MnPt6Ni (P4/mmm)

This crystal was built from RuIr6Ni (P4/mmm) by replacing Ir by Pt, then replacing Ru by Mn.

The geometry is from PBEsol (VASP, 500 eV cutoff) under symmetry constraints. Single-point runs followed with the hybrid HSE06 (our DFT code).

Computing times, on virtual CPUs of a shared Intel Xeon server
Method | k-points | One run
PBEsol (VASP) | 10×10×5 | not given
r2SCAN (our DFT code) | 10×10×5 | 3.1 min on 1 CPU
HISS (our DFT code) | 8×8×4 | 83 s on 8 CPUs
HSE06 (our DFT code) | 8×8×4 | 98 s on 8 CPUs
PBEsol+DMFT (w2dynamics) | 10×10×6 | not given
One run is the wall time to compute the 8-atom cell from scratch, at fixed geometry with those k-points, plus any analysis of its bands, orbitals and charges, which differs between methods. DMFT's k-points and times are for primitive cells, which can have fewer atoms, and one run covers its bands and all the iterations of its loop.

The formation energy's elemental references include antiferromagnetic fcc Mn. The anisotropy is the energy with the spins across an axis, as a mean over such directions, less that with them along it. Here that axis is the crystal's main axis of symmetry. It is the spin-orbit part alone, with no dipolar or shape energy, for a perfectly ordered crystal at 0 K, from the magnetic force theorem on a finer k-mesh than the one listed (in the first method, 17×17×9). In tests on 17 metals, PBEsol gave the measured sign for 16, but came within a factor of two for only 10. HSE06 tends to make a metal's bands too wide and its moments too large, so a GGA is often nearer to measurement. The spins were started parallel, and another order may lie lower.

Method | Formation energy (eV/atom) | Spin moment per atom (μB) | Volume per atom (Å³) | Magnetocrystalline anisotropy (positive for an easy axis), in meV/atom
PBEsol | −0.186 | 0.61 | 14.22 | −0.205
HSE06 | n/a | 0.79 | n/a | n/a

It has no band gap in PBEsol, and the states at the Fermi level are mainly Pt d and Ni d. It has none in HISS or HSE06 either. LDA in our DFT code disagrees on the magnetocrystalline anisotropy (positive for an easy axis), giving −0.294 meV/atom. Dynamical mean-field theory (PBEsol+DMFT in w2dynamics; U = 6 eV and J = 0.76 eV on Mn d; U = 8.5 eV and J = 0.93 eV on Ni d) describes the paramagnet at 600 K. Such results depend on U and J. The paramagnet is a metal whose carriers scatter off the localised d electrons of Mn, so no mass enhancement is given. It has unscreened d moments of up to 3.9 μB.

At 0 K, PBEsol in our DFT code finds no imaginary vibration at the zone centre.

{"space_group": "P4/mmm (No. 123)", "abc_angstrom": [3.843, 3.843, 7.702], "angles": [90, 90, 90], "sites": [["Ni", "1a", 0, 0, 0], ["Mn", "1b", 0, 0, 0.5], ["Pt", "1c", 0.5, 0.5, 0], ["Pt", "1d", 0.5, 0.5, 0.5], ["Pt", "4i", 0, 0.5, 0.2483]]}